Computed properties of Pb2Hg2SeTe3 (Pmm2)

Pb2Hg2SeTe3 was derived from Pb2Cd2SeTe3 (Pmm2; itself made from PbTe by substitution) by replacing Cd by Hg.

Method
We optimised the atoms and lattice with plane-wave r2SCAN in VASP, keeping the symmetry. For comparison we relaxed it with PBEsol (VASP) and the machine-learned potential PET-MAD-S 1.6.

Computing times, on virtual CPUs of a shared Intel Xeon server
Method | k-points | One run
r2SCAN (VASP) | 9×6×5 | not given
r2SCAN (GPAW) | 9×6×5 | 4.1 min on 8 CPUs
PBEsol (VASP) | 9×6×5 | not given
revTPSS (VASP) | 9×6×5 | not given
HSE06 (VASP) | 5×4×3 | not given
PET-MAD-S 1.6 | n/a | under 1 s on 1 CPU
One run is the wall time to compute the 8-atom cell from scratch, at fixed geometry with those k-points, plus any analysis of its bands, orbitals and charges, which differs between methods.

A machine-learned potential finds that this structure, once disturbed, distorts and gains at least 45 meV per atom. The density of states is a broadened average over interpolated bands, and can be 20% or more from the value at the Fermi level itself.

Structure
data_Pb2Hg2SeTe3
_symmetry_space_group_name_H-M 'Pmm2'
_symmetry_Int_Tables_number 25
_cell_length_a 4.441
_cell_length_b 6.221
_cell_length_c 8.815
_cell_angle_alpha 90
_cell_angle_beta 90
_cell_angle_gamma 90
loop_
_atom_site_label
_atom_site_fract_x
_atom_site_fract_y
_atom_site_fract_z
Se1 0.5 0.5 0.7552
Hg1 0.5 0 0.2408
Hg2 0 0.5 0.0124
Te1 0 0 0.0012
Te2 0 0 0.4812
Te3 0.5 0.5 0.2371
Pb1 0 0.5 0.5255
Pb2 0.5 0 0.7465

Stability
At 0 K, PET-MAD-S 1.6 finds almost no stiffness against one strain.

Properties
Property | Method and value
Formation energy (eV/atom) | r2SCAN gives −0.267, PBEsol gives −0.203, PET-MAD-S 1.6 gives −0.295
Volume per atom (Å³) | r2SCAN gives 30.44, PBEsol gives 29.00, PET-MAD-S 1.6 gives 30.49
Density of states at E_F (states/eV per atom) | r2SCAN gives 0.31, PBEsol gives 0.36

It has no band gap in r2SCAN.